Relaxed structures: HfAl5

A uniaxial stress strained HfAl5 along [001]. Positive strain is tensile. The atoms and the rest of the lattice relaxed, so that the only stress is the imposed one.

HfAl5 (Cmmm), relaxed in PBEsol (our DFT code):
{"group": "Cmmm", "cell": {"a": 4.024, "b": 12.631, "c": 3.937}, "sites": [["Al", "2c", 0, 0.5, 0.5], ["Al", "4i", 0, 0.3357, 0], ["Al", "4j", 0, 0.1704, 0.5], ["Hf", "2a", 0, 0, 0]]}

HfAl5 (Cmmm), relaxed in vdW-DF-cx (VASP):
{"group": "Cmmm", "cell": {"a": 4.036, "b": 12.697, "c": 3.949}, "sites": [["Al", "2c", 0, 0.5, 0.5], ["Al", "4i", 0, 0.3358, 0], ["Al", "4j", 0, 0.1705, 0.5], ["Hf", "2a", 0, 0, 0]]}

HfAl5 (Cmmm), relaxed in r2SCAN-L (VASP):
{"group": "Cmmm", "cell": {"a": 4.005, "b": 12.55, "c": 3.936}, "sites": [["Al", "2c", 0, 0.5, 0.5], ["Al", "4i", 0, 0.3338, 0], ["Al", "4j", 0, 0.1715, 0.5], ["Hf", "2a", 0, 0, 0]]}

HfAl5 (Cmmm), relaxed in TPSS (VASP):
{"group": "Cmmm", "cell": {"a": 4.029, "b": 12.632, "c": 3.949}, "sites": [["Al", "2c", 0, 0.5, 0.5], ["Al", "4i", 0, 0.3349, 0], ["Al", "4j", 0, 0.1707, 0.5], ["Hf", "2a", 0, 0, 0]]}

HfAl5 (Cmmm), relaxed in HSE06 (our DFT code):
{"group": "Cmmm", "cell": {"a": 4.046, "b": 12.737, "c": 3.939}, "sites": [["Al", "2c", 0, 0.5, 0.5], ["Al", "4i", 0, 0.3362, 0], ["Al", "4j", 0, 0.1711, 0.5], ["Hf", "2a", 0, 0, 0]]}

HfAl5 (Cmmm), -1% uniaxial strain along [001], relaxed in r2SCAN (our DFT code):
{"group": "Cmmm", "cell": {"a": 4.037, "b": 12.631, "c": 3.911}, "sites": [["Al", "2c", 0, 0.5, 0.5], ["Al", "4i", 0, 0.3348, 0], ["Al", "4j", 0, 0.171, 0.5], ["Hf", "2a", 0, 0, 0]]}

HfAl5 (Cmmm), -1% uniaxial strain along [001], relaxed in PBEsol (our DFT code):
{"group": "Cmmm", "cell": {"a": 4.036, "b": 12.674, "c": 3.897}, "sites": [["Al", "2c", 0, 0.5, 0.5], ["Al", "4i", 0, 0.336, 0], ["Al", "4j", 0, 0.1705, 0.5], ["Hf", "2a", 0, 0, 0]]}

HfAl5 (Cmmm), -1% uniaxial strain along [001], relaxed in vdW-DF-cx (VASP):
{"group": "Cmmm", "cell": {"a": 4.048, "b": 12.732, "c": 3.909}, "sites": [["Al", "2c", 0, 0.5, 0.5], ["Al", "4i", 0, 0.3361, 0], ["Al", "4j", 0, 0.1707, 0.5], ["Hf", "2a", 0, 0, 0]]}

HfAl5 (Cmmm), -1% uniaxial strain along [001], relaxed in r2SCAN-L (VASP):
{"group": "Cmmm", "cell": {"a": 4.02, "b": 12.592, "c": 3.896}, "sites": [["Al", "2c", 0, 0.5, 0.5], ["Al", "4i", 0, 0.3342, 0], ["Al", "4j", 0, 0.1716, 0.5], ["Hf", "2a", 0, 0, 0]]}

HfAl5 (Cmmm), -1% uniaxial strain along [001], relaxed in TPSS (VASP):
{"group": "Cmmm", "cell": {"a": 4.042, "b": 12.678, "c": 3.911}, "sites": [["Al", "2c", 0, 0.5, 0.5], ["Al", "4i", 0, 0.3353, 0], ["Al", "4j", 0, 0.1707, 0.5], ["Hf", "2a", 0, 0, 0]]}

HfAl5 (Cmmm), -1% uniaxial strain along [001], relaxed in HSE06 (our DFT code):
{"group": "Cmmm", "cell": {"a": 4.062, "b": 12.752, "c": 3.9}, "sites": [["Al", "2c", 0, 0.5, 0.5], ["Al", "4i", 0, 0.3363, 0], ["Al", "4j", 0, 0.1714, 0.5], ["Hf", "2a", 0, 0, 0]]}

HfAl5 (Cmmm), +1% uniaxial strain along [001], relaxed in r2SCAN (our DFT code):
{"group": "Cmmm", "cell": {"a": 4.01, "b": 12.523, "c": 3.99}, "sites": [["Al", "2c", 0, 0.5, 0.5], ["Al", "4i", 0, 0.3336, 0], ["Al", "4j", 0, 0.171, 0.5], ["Hf", "2a", 0, 0, 0]]}

HfAl5 (Cmmm), +1% uniaxial strain along [001], relaxed in PBEsol (our DFT code):
{"group": "Cmmm", "cell": {"a": 4.009, "b": 12.582, "c": 3.976}, "sites": [["Al", "2c", 0, 0.5, 0.5], ["Al", "4i", 0, 0.3351, 0], ["Al", "4j", 0, 0.1704, 0.5], ["Hf", "2a", 0, 0, 0]]}

HfAl5 (Cmmm), +1% uniaxial strain along [001], relaxed in vdW-DF-cx (VASP):
{"group": "Cmmm", "cell": {"a": 4.022, "b": 12.643, "c": 3.988}, "sites": [["Al", "2c", 0, 0.5, 0.5], ["Al", "4i", 0, 0.3352, 0], ["Al", "4j", 0, 0.1705, 0.5], ["Hf", "2a", 0, 0, 0]]}

HfAl5 (Cmmm), +1% uniaxial strain along [001], relaxed in r2SCAN-L (VASP):
{"group": "Cmmm", "cell": {"a": 3.992, "b": 12.5, "c": 3.975}, "sites": [["Al", "2c", 0, 0.5, 0.5], ["Al", "4i", 0, 0.3332, 0], ["Al", "4j", 0, 0.1717, 0.5], ["Hf", "2a", 0, 0, 0]]}

HfAl5 (Cmmm), +1% uniaxial strain along [001], relaxed in TPSS (VASP):
{"group": "Cmmm", "cell": {"a": 4.015, "b": 12.574, "c": 3.99}, "sites": [["Al", "2c", 0, 0.5, 0.5], ["Al", "4i", 0, 0.3342, 0], ["Al", "4j", 0, 0.1707, 0.5], ["Hf", "2a", 0, 0, 0]]}

HfAl5 (Cmmm), +1% uniaxial strain along [001], relaxed in HSE06 (our DFT code):
{"group": "Cmmm", "cell": {"a": 4.027, "b": 12.708, "c": 3.979}, "sites": [["Al", "2c", 0, 0.5, 0.5], ["Al", "4i", 0, 0.3358, 0], ["Al", "4j", 0, 0.1709, 0.5], ["Hf", "2a", 0, 0, 0]]}

HfAl5 (Cmmm), +2% uniaxial strain along [001], relaxed in r2SCAN (our DFT code):
{"group": "Cmmm", "cell": {"a": 4.001, "b": 12.474, "c": 4.03}, "sites": [["Al", "2c", 0, 0.5, 0.5], ["Al", "4i", 0, 0.3331, 0], ["Al", "4j", 0, 0.171, 0.5], ["Hf", "2a", 0, 0, 0]]}

HfAl5 (Cmmm), +2% uniaxial strain along [001], relaxed in PBEsol (our DFT code):
{"group": "Cmmm", "cell": {"a": 3.997, "b": 12.536, "c": 4.016}, "sites": [["Al", "2c", 0, 0.5, 0.5], ["Al", "4i", 0, 0.3346, 0], ["Al", "4j", 0, 0.1703, 0.5], ["Hf", "2a", 0, 0, 0]]}

HfAl5 (Cmmm), +2% uniaxial strain along [001], relaxed in vdW-DF-cx (VASP):
{"group": "Cmmm", "cell": {"a": 4.009, "b": 12.594, "c": 4.028}, "sites": [["Al", "2c", 0, 0.5, 0.5], ["Al", "4i", 0, 0.3346, 0], ["Al", "4j", 0, 0.1705, 0.5], ["Hf", "2a", 0, 0, 0]]}

HfAl5 (Cmmm), +2% uniaxial strain along [001], relaxed in r2SCAN-L (VASP):
{"group": "Cmmm", "cell": {"a": 3.981, "b": 12.451, "c": 4.014}, "sites": [["Al", "2c", 0, 0.5, 0.5], ["Al", "4i", 0, 0.3328, 0], ["Al", "4j", 0, 0.1717, 0.5], ["Hf", "2a", 0, 0, 0]]}

HfAl5 (Cmmm), +2% uniaxial strain along [001], relaxed in TPSS (VASP):
{"group": "Cmmm", "cell": {"a": 4.004, "b": 12.529, "c": 4.029}, "sites": [["Al", "2c", 0, 0.5, 0.5], ["Al", "4i", 0, 0.3338, 0], ["Al", "4j", 0, 0.1706, 0.5], ["Hf", "2a", 0, 0, 0]]}

HfAl5 (Cmmm), +2% uniaxial strain along [001], relaxed in HSE06 (our DFT code):
{"group": "Cmmm", "cell": {"a": 4.008, "b": 12.663, "c": 4.018}, "sites": [["Al", "2c", 0, 0.5, 0.5], ["Al", "4i", 0, 0.3353, 0], ["Al", "4j", 0, 0.1709, 0.5], ["Hf", "2a", 0, 0, 0]]}

HfAl5 (Cmmm), +2% uniaxial strain along [001], other dimensions held, relaxed in r2SCAN (our DFT code):
{"group": "Cmmm", "cell": {"a": 4.024, "b": 12.579, "c": 4.03}, "sites": [["Al", "2c", 0, 0.5, 0.5], ["Al", "4i", 0, 0.3337, 0], ["Al", "4j", 0, 0.1709, 0.5], ["Hf", "2a", 0, 0, 0]]}

HfAl5 (Cmmm), +2% uniaxial strain along [001], other dimensions held, relaxed in PBEsol (our DFT code):
{"group": "Cmmm", "cell": {"a": 4.024, "b": 12.635, "c": 4.016}, "sites": [["Al", "2c", 0, 0.5, 0.5], ["Al", "4i", 0, 0.3353, 0], ["Al", "4j", 0, 0.1703, 0.5], ["Hf", "2a", 0, 0, 0]]}

HfAl5 (Cmmm), +2% uniaxial strain along [001], other dimensions held, relaxed in vdW-DF-cx (VASP):
{"group": "Cmmm", "cell": {"a": 4.036, "b": 12.699, "c": 4.028}, "sites": [["Al", "2c", 0, 0.5, 0.5], ["Al", "4i", 0, 0.3354, 0], ["Al", "4j", 0, 0.1704, 0.5], ["Hf", "2a", 0, 0, 0]]}

HfAl5 (Cmmm), +2% uniaxial strain along [001], other dimensions held, relaxed in r2SCAN-L (VASP):
{"group": "Cmmm", "cell": {"a": 4.005, "b": 12.548, "c": 4.014}, "sites": [["Al", "2c", 0, 0.5, 0.5], ["Al", "4i", 0, 0.3333, 0], ["Al", "4j", 0, 0.1716, 0.5], ["Hf", "2a", 0, 0, 0]]}

HfAl5 (Cmmm), +2% uniaxial strain along [001], other dimensions held, relaxed in TPSS (VASP):
{"group": "Cmmm", "cell": {"a": 4.028, "b": 12.631, "c": 4.029}, "sites": [["Al", "2c", 0, 0.5, 0.5], ["Al", "4i", 0, 0.3344, 0], ["Al", "4j", 0, 0.1705, 0.5], ["Hf", "2a", 0, 0, 0]]}

HfAl5 (Cmmm), +2% uniaxial strain along [001], other dimensions held, relaxed in HSE06 (our DFT code):
{"group": "Cmmm", "cell": {"a": 4.046, "b": 12.733, "c": 4.018}, "sites": [["Al", "2c", 0, 0.5, 0.5], ["Al", "4i", 0, 0.3358, 0], ["Al", "4j", 0, 0.1709, 0.5], ["Hf", "2a", 0, 0, 0]]}
